Relaxed structures: Ba5Sr4

One point defect at a time was put into Ba5Sr4: Sr vacancy; Ba vacancy (next to 8 Ba); H interstitial. The perfect cell has 27 atoms. Its lattice was held, and the atoms relaxed.

A neutral Sr vacancy in Ba5Sr4 (I4/mmm), 27-atom cell, relaxed in r2SCAN:
{"group": "Imm2", "cell": {"a": 14.768, "b": 15.051, "c": 14.768}, "sites": [["Ba", "2a", 0, 0, 0.01], ["Ba", "4c", 0.1568, 0.5, 0.1693], ["Ba", "4c", 0.1699, 0.5, 0.8364], ["Ba", "4d", 0, 0.3327, 0.9993], ["Ba", "8e", 0.1607, 0.1648, 0.8285], ["Ba", "8e", 0.1691, 0.1683, 0.1649], ["Sr", "2a", 0, 0, 0.3247], ["Sr", "4c", 0.1668, 0.5, 0.4946], ["Sr", "4d", 0, 0.328, 0.3393], ["Sr", "4d", 0, 0.3473, 0.662], ["Sr", "8e", 0.1576, 0.1601, 0.5063]]}

A neutral Sr vacancy in Ba5Sr4 (I4/mmm), 27-atom cell, relaxed in PBEsol:
{"group": "Imm2", "cell": {"a": 14.31, "b": 14.504, "c": 14.31}, "sites": [["Ba", "2a", 0, 0, 0.0102], ["Ba", "4c", 0.1562, 0.5, 0.1687], ["Ba", "4c", 0.1698, 0.5, 0.8365], ["Ba", "4d", 0, 0.3323, 0.9986], ["Ba", "8e", 0.1601, 0.1636, 0.8283], ["Ba", "8e", 0.1689, 0.1688, 0.1651], ["Sr", "2a", 0, 0, 0.3243], ["Sr", "4c", 0.1679, 0.5, 0.4951], ["Sr", "4d", 0, 0.3284, 0.339], ["Sr", "4d", 0, 0.3465, 0.6629], ["Sr", "8e", 0.1584, 0.16, 0.5066]]}

A neutral Ba vacancy (next to 8 Ba) in Ba5Sr4 (I4/mmm), 27-atom cell, relaxed in r2SCAN:
{"group": "I4/mmm", "cell": {"a": 14.768, "c": 15.051}, "sites": [["Ba", "4e", 0, 0, 0.3393], ["Ba", "8h", 0.1666, 0.1666, 0.5], ["Ba", "16m", 0.1625, 0.1625, 0.1595], ["Sr", "8i", 0, 0.3504, 0], ["Sr", "16n", 0, 0.333, 0.3295]]}

A neutral Ba vacancy (next to 8 Ba) in Ba5Sr4 (I4/mmm), 27-atom cell, relaxed in PBEsol:
{"group": "I4/mmm", "cell": {"a": 14.31, "c": 14.504}, "sites": [["Ba", "4e", 0, 0, 0.3413], ["Ba", "8h", 0.1674, 0.1674, 0.5], ["Ba", "16m", 0.1615, 0.1615, 0.1594], ["Sr", "8i", 0, 0.3495, 0], ["Sr", "16n", 0, 0.332, 0.3294]]}

A neutral H interstitial in Ba5Sr4 (I4/mmm), 27-atom cell, relaxed in r2SCAN:
28
Lattice="7.3839 7.3839 7.5255 -7.3839 7.3839 7.5255 -7.3839 -7.3839 7.5255" pbc="T T T"
Ba -4.936 -4.9 5.043
Sr -5.001 -0.145 5.138
Sr 2.383 7.239 7.404
Sr -7.304 2.505 7.484
Ba -2.514 2.513 7.468
Ba 2.448 2.484 7.499
Sr -7.437 -2.479 7.661
Sr -4.97 0.035 10.034
Sr -9.709 0.178 10.034
Ba -0.101 0.168 10.034
Ba -4.873 4.98 10.034
Sr -0.016 4.963 10.034
Ba 4.703 9.737 10.034
Ba -4.899 9.768 10.034
Sr 0.207 9.798 10.034
Sr -7.437 -2.479 12.407
Sr -7.304 2.505 12.584
Ba -2.514 2.513 12.601
Ba -7.403 7.36 12.569
Sr -2.342 7.401 12.596
Sr -9.726 0.017 14.998
Ba -9.817 4.881 15.126
Ba -4.908 4.953 15.284
H -4.998 3.606 17.56
Ba -2.472 12.293 17.56
Ba -4.908 4.953 19.835
Ba -9.817 4.881 19.993
Ba -7.403 7.36 22.55

A neutral H interstitial in Ba5Sr4 (I4/mmm), 27-atom cell, relaxed in PBEsol:
28
Lattice="7.1551 7.1551 7.2519 -7.1551 7.1551 7.2519 -7.1551 -7.1551 7.2519" pbc="T T T"
Ba -4.787 -4.738 4.86
Sr -4.83 -0.125 4.915
Sr -7.082 2.428 7.213
Ba -2.429 2.415 7.2
Ba 2.368 2.417 7.226
Sr 2.325 7.03 7.171
Sr -7.203 -2.4 7.363
Sr -4.807 0.03 9.669
Ba -0.07 0.138 9.669
Sr -9.44 0.158 9.669
Ba -9.532 4.754 9.669
Ba -4.733 4.828 9.669
Sr -0.031 4.786 9.669
Ba 4.598 9.446 9.669
Ba -4.751 9.468 9.669
Sr 0.16 9.506 9.669
Sr -7.203 -2.4 11.976
Sr -7.082 2.428 12.126
Ba -2.429 2.415 12.139
Ba -7.17 7.135 12.115
Sr -2.294 7.174 12.132
Sr -9.449 0.019 14.458
Ba -9.514 4.742 14.57
Ba -4.754 4.798 14.696
H -4.833 3.486 16.921
Ba -4.754 4.798 19.146
Ba -9.514 4.742 19.273
Ba -7.17 7.135 21.727
